Relaxed structures: CaRhGa3

In CaRhGa3, one Ga atom in 15 (8-fold site) was replaced by Li, Al or Si. All runs used one cell of 25 atoms, in which the atoms and the lattice relaxed.

CaRhGa3 (I4mm), relaxed in HSE06:
{"group": "I4mm", "cell": {"a": 4.252, "c": 10.684}, "sites": [["Ca", "2a", 0, 0, 0.0022], ["Ga", "2a", 0, 0, 0.5989], ["Ga", "4b", 0, 0.5, 0.2557], ["Rh", "2a", 0, 0, 0.3729]]}

Li substituting for Ga (8-fold site) in CaRhGa3 (I4mm), 1 in 15, relaxed in r2SCAN:
25
Lattice="-2.1245 -6.3534 5.3012 6.3644 -2.1148 5.3012 -6.3644 2.1148 5.3012" pbc="T T T"
Ca -0.011 -0.002 0.011
Ga -0.031 -2.127 2.682
Ga -2.122 -0.001 2.732
Rh 0.025 -0.016 3.958
Ca -2.135 -2.141 5.277
Ca 2.131 -2.115 5.313
Ga -4.219 -4.245 6.408
Ga -0.002 -4.235 6.357
Ga 4.215 -4.225 6.408
Ga -4.29 -0.005 6.372
Ga 0.053 -6.402 8.001
Ga -2.085 -4.259 7.992
Ga 2.082 -4.211 7.992
Ga -4.2 -2.064 8.007
Ga -0.057 -2.068 8.001
Li -2.122 -0.001 7.99
Rh -6.366 -2.12 9.239
Rh 2.124 -6.287 9.31
Rh -2.128 -2.183 9.31
Rh 2.096 -2.101 9.259
Ca -4.233 -4.214 10.578
Ca -0.002 -4.235 10.604
Ga -2.078 -6.35 11.674
Ga 0.027 -6.343 13.285
Ga -2.168 -4.291 13.308

Li substituting for Ga (8-fold site) in CaRhGa3 (I4mm), 1 in 15, relaxed in PBEsol:
25
Lattice="-2.1032 -6.2923 5.3236 6.2928 -2.0918 5.3236 -6.2928 2.0918 5.3236" pbc="T T T"
Ga -0.013 -2.099 2.694
Ga -2.098 -0.002 2.756
Ca -2.111 -2.128 5.281
Ca 2.114 -2.091 5.333
Ca 6.275 -2.096 5.333
Ga -0.003 -4.194 6.367
Ga -4.221 -0.005 6.381
Ga -4.175 -4.199 6.451
Ga 4.168 -4.188 6.451
Ga 0.06 -6.34 8.018
Ga -2.055 -4.192 8.032
Ga 2.049 -4.196 8.032
Ga -4.142 -2.035 8.045
Ga -0.067 -2.048 8.018
Li -2.098 -0.002 8.015
Rh -2.063 -6.293 9.3
Rh -6.296 -2.102 9.281
Rh 2.056 -2.094 9.3
Rh 2.09 -6.247 9.382
Rh -2.097 -2.141 9.382
Ca -4.189 -4.168 10.604
Ca -0.003 -4.194 10.649
Ga -2.079 -6.29 11.705
Ga 0.006 -6.288 13.341
Ga -2.157 -4.261 13.368

Li substituting for Ga (8-fold site) in CaRhGa3 (I4mm), 1 in 15, relaxed in HSE06:
25
Lattice="-2.1404 -6.3983 5.3102 6.3993 -2.1255 5.3102 -6.3993 2.1255 5.3102" pbc="T T T"
Ga -0.039 -2.145 2.704
Ga -2.134 -0.002 2.738
Rh 0.01 -0.024 3.966
Ca -2.142 -6.395 5.317
Ca -2.148 -2.156 5.294
Ca 2.133 -2.133 5.317
Ga -4.255 -4.283 6.383
Ga -0.004 -4.264 6.361
Ga 4.247 -4.246 6.383
Ga -4.314 -0.013 6.381
Ga 0.032 -6.441 8.036
Ga -2.112 -4.307 8.017
Ga 2.103 -4.221 8.017
Ga -4.237 -2.099 8.028
Ga -0.04 -2.088 8.036
Li -2.134 -0.002 8.028
Rh 2.132 -6.318 9.295
Rh -2.141 -2.21 9.295
Rh -6.404 -2.139 9.255
Rh 2.122 -2.106 9.277
Ca -0.004 -4.264 10.618
Ca -4.26 -4.247 10.605
Ga -2.094 -6.39 11.691
Ga 0.031 -6.383 13.324
Ga -2.171 -4.303 13.338

Al substituting for Ga (8-fold site) in CaRhGa3 (I4mm), 1 in 15, relaxed in r2SCAN:
25
Lattice="-2.1112 -6.3159 5.3484 6.3347 -2.1057 5.3484 -6.3347 2.1057 5.3484" pbc="T T T"
Ca 0.005 -0.008 0.054
Ga 0.021 -2.103 2.71
Ga -2.112 0 2.746
Ca -2.104 -2.116 5.341
Ca 2.106 -2.098 5.403
Ga 0 -4.211 6.408
Ga -4.2 -0.005 6.396
Ga -0.023 0.006 6.396
Ga -4.219 -4.211 6.455
Ga 4.219 -4.21 6.455
Ga 0.038 -6.339 8.052
Ga -2.095 -4.183 8.062
Ga 2.096 -4.239 8.062
Ga -4.2 -2.07 8.073
Ga -0.038 -2.083 8.052
Al -2.112 0 8.11
Rh -2.082 -6.3 9.325
Rh -6.334 -2.105 9.332
Rh 2.082 -2.122 9.325
Rh 2.112 -6.338 9.381
Rh -2.111 -2.083 9.381
Ca -4.23 -4.199 10.689
Ca 0 -4.211 10.726
Ga -0.021 -6.318 13.407
Ga -2.135 -4.246 13.421

Al substituting for Ga (8-fold site) in CaRhGa3 (I4mm), 1 in 15, relaxed in PBEsol:
25
Lattice="-2.0974 -6.2676 5.3457 6.2924 -2.0893 5.3457 -6.2924 2.0893 5.3457" pbc="T T T"
Ca 0.006 -0.008 0.049
Ga 0.019 -2.087 2.704
Ga -2.097 0 2.744
Ca -2.091 -2.099 5.337
Ca 2.092 -2.082 5.395
Ga -4.191 -4.181 6.445
Ga 0 -4.178 6.402
Ga 4.191 -4.176 6.445
Ga -4.17 -0.006 6.394
Ga -0.024 0.006 6.394
Ga 0.032 -6.287 8.048
Ga -0.032 -2.07 8.048
Ga -2.082 -4.158 8.052
Ga 2.082 -4.199 8.052
Ga -4.174 -2.06 8.069
Al -2.097 0 8.11
Rh -2.07 -6.255 9.333
Rh -6.292 -2.089 9.336
Rh 2.07 -2.102 9.333
Rh 2.096 -6.28 9.381
Rh -2.096 -2.077 9.381
Ca -4.202 -4.168 10.683
Ca 0 -4.178 10.718
Ga -0.019 -6.269 13.395
Ga -2.118 -4.207 13.414

Al substituting for Ga (8-fold site) in CaRhGa3 (I4mm), 1 in 15, relaxed in HSE06:
25
Lattice="-2.1249 -6.3518 5.3553 6.3742 -2.1171 5.3553 -6.3742 2.1171 5.3553" pbc="T T T"
Ca 0.007 -0.01 0.05
Ga 0.023 -2.112 2.728
Ga -2.125 0 2.775
Ca -2.117 -2.131 5.348
Ca 2.118 -2.107 5.406
Ga 0 -4.235 6.396
Ga -4.222 -0.007 6.386
Ga -0.027 0.007 6.386
Ga -4.243 -4.237 6.452
Ga 4.243 -4.232 6.452
Ga 0.039 -6.372 8.071
Ga 2.106 -4.272 8.088
Ga -2.106 -4.197 8.088
Ga -4.224 -2.081 8.098
Ga -0.039 -2.097 8.071
Al -2.125 0 8.131
Rh -2.091 -6.329 9.323
Rh -6.374 -2.117 9.328
Rh 2.091 -2.14 9.323
Rh 2.123 -6.386 9.387
Rh -2.123 -2.083 9.387
Ca -4.258 -4.221 10.703
Ca 0 -4.235 10.739
Ga -0.023 -6.357 13.439
Ga -2.15 -4.271 13.454

Si substituting for Ga (8-fold site) in CaRhGa3 (I4mm), 1 in 15, relaxed in r2SCAN:
25
Lattice="-2.1153 -6.3179 5.3192 6.3361 -2.1026 5.3192 -6.3361 2.1026 5.3192" pbc="T T T"
Ga -0.005 -2.102 2.715
Ga -2.112 -0.001 2.688
Ca -2.095 -6.317 5.338
Ca 2.091 -2.106 5.338
Ca -2.107 -2.105 5.365
Ga -0.002 -4.211 6.414
Ga -4.18 -0.01 6.406
Ga -0.045 0.008 6.406
Ga -0.034 -6.316 8.035
Ga -4.253 -2.122 8.016
Ga 0.03 -2.107 8.035
Si -2.112 -0.001 8.013
Ga -2.134 -4.175 8.053
Ga 2.13 -4.247 8.053
Rh 2.112 -6.429 9.241
Rh -2.116 -1.994 9.241
Rh -2.14 -6.304 9.306
Rh -6.338 -2.109 9.316
Rh 2.136 -2.118 9.306
Ca -4.233 -4.215 10.684
Ca -0.002 -4.211 10.657
Ga 2.102 -6.322 11.678
Ga -2.106 -2.101 11.678
Ga -2.087 -4.198 13.336
Ga 0.001 -6.321 13.353

Si substituting for Ga (8-fold site) in CaRhGa3 (I4mm), 1 in 15, relaxed in PBEsol:
25
Lattice="-2.0996 -6.271 5.3158 6.2888 -2.0869 5.3158 -6.2888 2.0869 5.3158" pbc="T T T"
Ga -0.004 -2.092 2.707
Ga -2.097 -0.001 2.684
Ca -2.079 -6.27 5.334
Ca 2.075 -2.089 5.334
Ca -2.089 -2.089 5.358
Ga -0.002 -4.18 6.415
Ga -4.151 -0.01 6.395
Ga -0.042 0.008 6.395
Ga -0.028 -6.273 8.029
Ga -4.224 -2.103 8.008
Ga 0.024 -2.087 8.029
Si -2.097 -0.001 8.001
Ga 2.114 -4.216 8.053
Ga -2.118 -4.143 8.053
Rh 2.102 -6.384 9.246
Rh -2.106 -1.976 9.246
Rh -2.122 -6.263 9.305
Rh -6.291 -2.093 9.325
Rh 2.118 -2.097 9.305
Ca -0.002 -4.18 10.644
Ca -4.204 -4.184 10.674
Ga 2.09 -6.274 11.67
Ga -2.094 -2.086 11.67
Ga 0 -6.268 13.339
Ga -2.069 -4.17 13.323

Si substituting for Ga (8-fold site) in CaRhGa3 (I4mm), 1 in 15, relaxed in HSE06:
25
Lattice="-2.1276 -6.3488 5.3267 6.3746 -2.1134 5.3267 -6.3746 2.1134 5.3267" pbc="T T T"
Ga -0.001 -2.121 2.727
Ga -2.125 -0.001 2.714
Ca -2.109 -6.349 5.347
Ca 2.106 -2.115 5.347
Ca -2.112 -2.114 5.37
Ga -0.002 -4.232 6.421
Ga -4.2 -0.016 6.384
Ga -0.05 0.014 6.384
Ga -4.281 -2.122 8.046
Si -2.125 -0.001 8
Ga -0.018 -6.358 8.054
Ga 2.142 -4.291 8.099
Ga -2.146 -4.173 8.099
Ga 0.014 -2.105 8.054
Rh 2.133 -6.493 9.252
Rh -2.14 -6.335 9.293
Rh -6.376 -2.119 9.331
Rh 2.137 -2.129 9.293
Rh -2.136 -1.971 9.252
Ca -4.265 -4.236 10.697
Ca -0.002 -4.232 10.667
Ga 2.12 -6.347 11.69
Ga -2.123 -2.117 11.69
Ga -0.002 -6.343 13.38
Ga -2.097 -4.228 13.372
